Relaxed structures: InScO2

In InScO2, every Sc atom was replaced by P, As or Y. Each began in the structure of InScO2, and the atoms and the lattice relaxed within its symmetry.

InScO2 (R-3m), relaxed in r2SCAN-L (VASP):
{"group": "R-3m", "cell": {"a": 3.382, "c": 18.658}, "sites": [["In", "3b", 0, 0, 0.5], ["O", "6c", 0, 0, 0.1102], ["Sc", "3a", 0, 0, 0]]}

InPO2 (R-3m), unstable to distortion according to a learned potential, relaxed in PBEsol (our DFT code):
{"group": "R-3m", "cell": {"a": 3.205, "c": 18.587}, "sites": [["In", "3b", 0, 0, 0.5], ["O", "6c", 0, 0, 0.1046], ["P", "3a", 0, 0, 0]]}

InPO2 (R-3m), unstable to distortion according to a learned potential, relaxed in optB86b-vdW (VASP):
{"group": "R-3m", "cell": {"a": 3.229, "c": 18.744}, "sites": [["In", "3b", 0, 0, 0.5], ["O", "6c", 0, 0, 0.1049], ["P", "3a", 0, 0, 0]]}

InPO2 (R-3m), unstable to distortion according to a learned potential, relaxed in r2SCAN-L (VASP):
{"group": "R-3m", "cell": {"a": 3.239, "c": 18.648}, "sites": [["In", "3b", 0, 0, 0.5], ["O", "6c", 0, 0, 0.1061], ["P", "3a", 0, 0, 0]]}

InPO2 (R-3m), unstable to distortion according to a learned potential, relaxed in HSE06 (our DFT code):
{"group": "R-3m", "cell": {"a": 3.204, "c": 18.477}, "sites": [["In", "3b", 0, 0, 0.5], ["O", "6c", 0, 0, 0.1059], ["P", "3a", 0, 0, 0]]}

InPO2 (R-3m), unstable to distortion according to a learned potential, relaxed in LDA (CP2K):
{"group": "R-3m", "cell": {"a": 3.193, "c": 18.476}, "sites": [["In", "3b", 0, 0, 0.5], ["O", "6c", 0, 0, 0.1043], ["P", "3a", 0, 0, 0]]}

InAsO2 (R-3m), unstable to distortion according to a learned potential, relaxed in PBEsol (our DFT code):
{"group": "R-3m", "cell": {"a": 3.22, "c": 19.376}, "sites": [["As", "3a", 0, 0, 0], ["In", "3b", 0, 0, 0.5], ["O", "6c", 0, 0, 0.1083]]}

InAsO2 (R-3m), unstable to distortion according to a learned potential, relaxed in optB86b-vdW (VASP):
{"group": "R-3m", "cell": {"a": 3.242, "c": 19.541}, "sites": [["As", "3a", 0, 0, 0], ["In", "3b", 0, 0, 0.5], ["O", "6c", 0, 0, 0.1084]]}

InAsO2 (R-3m), unstable to distortion according to a learned potential, relaxed in r2SCAN-L (VASP):
{"group": "R-3m", "cell": {"a": 3.25, "c": 19.437}, "sites": [["As", "3a", 0, 0, 0], ["In", "3b", 0, 0, 0.5], ["O", "6c", 0, 0, 0.109]]}

InAsO2 (R-3m), unstable to distortion according to a learned potential, relaxed in HSE06 (our DFT code):
{"group": "R-3m", "cell": {"a": 3.22, "c": 19.286}, "sites": [["As", "3a", 0, 0, 0], ["In", "3b", 0, 0, 0.5], ["O", "6c", 0, 0, 0.109]]}

InAsO2 (R-3m), unstable to distortion according to a learned potential, relaxed in LDA (CP2K):
{"group": "R-3m", "cell": {"a": 3.203, "c": 19.311}, "sites": [["As", "3a", 0, 0, 0], ["In", "3b", 0, 0, 0.5], ["O", "6c", 0, 0, 0.1084]]}

InYO2 (R-3m), relaxed in PBEsol (our DFT code):
{"group": "R-3m", "cell": {"a": 3.447, "c": 19.294}, "sites": [["In", "3b", 0, 0, 0.5], ["O", "6c", 0, 0, 0.1133], ["Y", "3a", 0, 0, 0]]}

InYO2 (R-3m), relaxed in optB86b-vdW (VASP):
{"group": "R-3m", "cell": {"a": 3.46, "c": 19.495}, "sites": [["In", "3b", 0, 0, 0.5], ["O", "6c", 0, 0, 0.1129], ["Y", "3a", 0, 0, 0]]}

InYO2 (R-3m), relaxed in r2SCAN-L (VASP):
{"group": "R-3m", "cell": {"a": 3.459, "c": 19.472}, "sites": [["In", "3b", 0, 0, 0.5], ["O", "6c", 0, 0, 0.1135], ["Y", "3a", 0, 0, 0]]}

InYO2 (R-3m), relaxed in HSE06 (our DFT code):
{"group": "R-3m", "cell": {"a": 3.457, "c": 19.291}, "sites": [["In", "3b", 0, 0, 0.5], ["O", "6c", 0, 0, 0.1138], ["Y", "3a", 0, 0, 0]]}

InYO2 (R-3m), relaxed in LDA (CP2K):
{"group": "R-3m", "cell": {"a": 3.422, "c": 19.161}, "sites": [["In", "3b", 0, 0, 0.5], ["O", "6c", 0, 0, 0.1132], ["Y", "3a", 0, 0, 0]]}

InAsO2 (R-3m), held on the lattice of InScO2, relaxed in r2SCAN (our DFT code):
{"group": "R-3m", "cell": {"a": 3.373, "c": 18.577}, "sites": [["As", "3a", 0, 0, 0], ["In", "3b", 0, 0, 0.5], ["O", "6c", 0, 0, 0.1116]]}

InAsO2 (R-3m), held on the lattice of InScO2, relaxed in PBEsol (our DFT code):
{"group": "R-3m", "cell": {"a": 3.376, "c": 18.44}, "sites": [["As", "3a", 0, 0, 0], ["In", "3b", 0, 0, 0.5], ["O", "6c", 0, 0, 0.1115]]}

InAsO2 (R-3m), held on the lattice of InScO2, relaxed in optB86b-vdW (VASP):
{"group": "R-3m", "cell": {"a": 3.383, "c": 18.689}, "sites": [["As", "3a", 0, 0, 0], ["In", "3b", 0, 0, 0.5], ["O", "6c", 0, 0, 0.1112]]}

InAsO2 (R-3m), held on the lattice of InScO2, relaxed in r2SCAN-L (VASP):
{"group": "R-3m", "cell": {"a": 3.382, "c": 18.658}, "sites": [["As", "3a", 0, 0, 0], ["In", "3b", 0, 0, 0.5], ["O", "6c", 0, 0, 0.1115]]}

InAsO2 (R-3m), held on the lattice of InScO2, relaxed in HSE06 (our DFT code):
{"group": "R-3m", "cell": {"a": 3.387, "c": 18.414}, "sites": [["As", "3a", 0, 0, 0], ["In", "3b", 0, 0, 0.5], ["O", "6c", 0, 0, 0.1121]]}

InAsO2 (R-3m), held on the lattice of InScO2, relaxed in LDA (CP2K):
{"group": "R-3m", "cell": {"a": 3.356, "c": 18.326}, "sites": [["As", "3a", 0, 0, 0], ["In", "3b", 0, 0, 0.5], ["O", "6c", 0, 0, 0.1117]]}
